Orthorhombic Pb6SnS4Te3 from first principles

The starting structure is that of PbS (Fm-3m), with 3/7 of the S replaced by Te and 1/7 of the Pb replaced by Sn in one ordered arrangement.

How was it computed?
VASP relaxed the cell in PBEsol, with PBE PAW potentials (S, Sn_d, Te, Pb_d), a 500 eV cutoff, Gaussian smearing of 0.1 eV. A copy was also relaxed with the machine-learned potential PET-MAD-S 1.6.

Computing times, on virtual CPUs of a shared server
Method | k-points | One run
PBEsol (VASP) | 7×7×7 | 3.4 min on 12 CPUs
PET-MAD-S 1.6 | n/a | under 1 s on 1 CPU
One run is the wall time to compute the 14-atom cell from scratch, at fixed geometry with those k-points, plus any analysis of its bands, orbitals and charges, which differs between methods.

A machine-learned potential finds that this structure, once disturbed, distorts and gains at least 8 meV per atom. The formation energy's elemental references include the S8 molecule.

What does the calculation predict?
Property | PBEsol | PET-MAD-S 1.6
Formation energy (eV/atom) | −0.420 | −0.547
Volume per atom (Å³) | 28.65 | 29.99

It has no band gap in PBEsol. Local-orbital RPBE in the program SIESTA disagrees on the band gap, giving 0.43 eV.

What is known of its stability?
At 0 K, PET-MAD-S 1.6 finds it unstable, with imaginary vibration at the zone centre (down to 76i cm⁻¹).

Where are the atoms?
The crystal is orthorhombic (Immm). Its primitive cell in extended XYZ format, in Å:
14
Lattice="-4.3033 0 0 0 6.1669 0 2.1516 -3.0834 -15.1166" pbc="T T T"
S -2.152 0 -13.108
S 0 3.083 -10.83
S -2.152 0 -4.287
S 0 3.083 -2.009
Sn -2.152 3.083 0
Te -2.152 0 -8.701
Te 0 3.083 -6.416
Te -2.152 0 0
Pb -2.152 3.083 -12.808
Pb 0 0 -11.073
Pb -2.152 3.083 -8.809
Pb 0 0 -6.307
Pb -2.152 3.083 -4.044
Pb 0 0 -2.309

Sn has 4 S at 2.94 and 2 Te at 3.08 Å.